Relaxed structures: Nb3Si

The amount of Mn in Nb3Si was varied, by putting it in place of one Si atom in cells of 32 and 16 atoms. In each cell the atoms and the lattice relaxed.

Nb3Si (Pm-3n), relaxed in mBEEF (VASP):
{"group": "Pm-3n", "cell": {"a": 5.062}, "sites": [["Nb", "6c", 0, 0.5, 0.25], ["Si", "2a", 0, 0, 0]]}

Mn substituting for Si in Nb3Si (Pm-3n), 12.5% Mn, relaxed in r2SCAN (our DFT code):
{"group": "Im-3", "cell": {"a": 10.189}, "sites": [["Mn", "2a", 0, 0, 0], ["Nb", "24g", 0, 0.1237, 0.2499], ["Nb", "24g", 0, 0.3745, 0.2481], ["Si", "6b", 0, 0, 0.5], ["Si", "8c", 0.25, 0.25, 0.25]]}

Mn substituting for Si in Nb3Si (Pm-3n), 12.5% Mn, relaxed in PBEsol (our DFT code):
{"group": "Im-3", "cell": {"a": 10.115}, "sites": [["Mn", "2a", 0, 0, 0], ["Nb", "24g", 0, 0.1238, 0.2495], ["Nb", "24g", 0, 0.3745, 0.2485], ["Si", "6b", 0, 0, 0.5], ["Si", "8c", 0.25, 0.25, 0.25]]}

Mn substituting for Si in Nb3Si (Pm-3n), 12.5% Mn, relaxed in r2SCAN+SOC (our DFT code):
{"group": "Im-3", "cell": {"a": 10.189}, "sites": [["Mn", "2a", 0, 0, 0], ["Nb", "24g", 0, 0.1237, 0.25], ["Nb", "24g", 0, 0.3744, 0.2481], ["Si", "6b", 0, 0, 0.5], ["Si", "8c", 0.25, 0.25, 0.25]]}

Mn substituting for Si in Nb3Si (Pm-3n), 12.5% Mn, relaxed in mBEEF (VASP):
{"group": "Im-3", "cell": {"a": 10.113}, "sites": [["Mn", "2a", 0, 0, 0], ["Nb", "24g", 0, 0.1237, 0.2501], ["Nb", "24g", 0, 0.3743, 0.2481], ["Si", "6b", 0, 0, 0.5], ["Si", "8c", 0.25, 0.25, 0.25]]}

Mn substituting for Si in Nb3Si (Pm-3n), 12.5% Mn, relaxed in HSE06 (our DFT code):
{"group": "Im-3", "cell": {"a": 10.151}, "sites": [["Mn", "2a", 0, 0, 0], ["Nb", "24g", 0, 0.1236, 0.2502], ["Nb", "24g", 0, 0.3741, 0.2476], ["Si", "6b", 0, 0, 0.5], ["Si", "8c", 0.25, 0.25, 0.25]]}

Mn substituting for Si in Nb3Si (Pm-3n), 25% Mn, relaxed in r2SCAN (our DFT code):
{"group": "Fm-3", "cell": {"a": 10.182}, "sites": [["Mn", "4a", 0, 0, 0], ["Nb", "48h", 0, 0.1242, 0.2512], ["Si", "4b", 0, 0, 0.5], ["Si", "8c", 0.25, 0.25, 0.25]]}

Mn substituting for Si in Nb3Si (Pm-3n), 25% Mn, relaxed in PBEsol (our DFT code):
{"group": "Fm-3", "cell": {"a": 10.108}, "sites": [["Mn", "4a", 0, 0, 0], ["Nb", "48h", 0, 0.1242, 0.2507], ["Si", "4b", 0, 0, 0.5], ["Si", "8c", 0.25, 0.25, 0.25]]}

Mn substituting for Si in Nb3Si (Pm-3n), 25% Mn, relaxed in LDA (Quantum ESPRESSO):
{"group": "Fm-3", "cell": {"a": 10.035}, "sites": [["Mn", "4a", 0, 0, 0], ["Nb", "48h", 0, 0.1241, 0.2505], ["Si", "4b", 0, 0, 0.5], ["Si", "8c", 0.25, 0.25, 0.25]]}

Mn substituting for Si in Nb3Si (Pm-3n), 25% Mn, relaxed in r2SCAN+SOC (our DFT code):
{"group": "Fm-3", "cell": {"a": 10.182}, "sites": [["Mn", "4a", 0, 0, 0], ["Nb", "48h", 0, 0.1242, 0.2513], ["Si", "4b", 0, 0, 0.5], ["Si", "8c", 0.25, 0.25, 0.25]]}

Mn substituting for Si in Nb3Si (Pm-3n), 25% Mn, relaxed in mBEEF (VASP):
{"group": "Fm-3", "cell": {"a": 10.107}, "sites": [["Mn", "4a", 0, 0, 0], ["Nb", "48h", 0, 0.1243, 0.2513], ["Si", "4b", 0, 0, 0.5], ["Si", "8c", 0.25, 0.25, 0.25]]}

Mn substituting for Si in Nb3Si (Pm-3n), 25% Mn, relaxed in HSE06 (our DFT code):
{"group": "Fm-3", "cell": {"a": 10.142}, "sites": [["Mn", "4a", 0, 0, 0], ["Nb", "48h", 0, 0.1245, 0.2516], ["Si", "4b", 0, 0, 0.5], ["Si", "8c", 0.25, 0.25, 0.25]]}
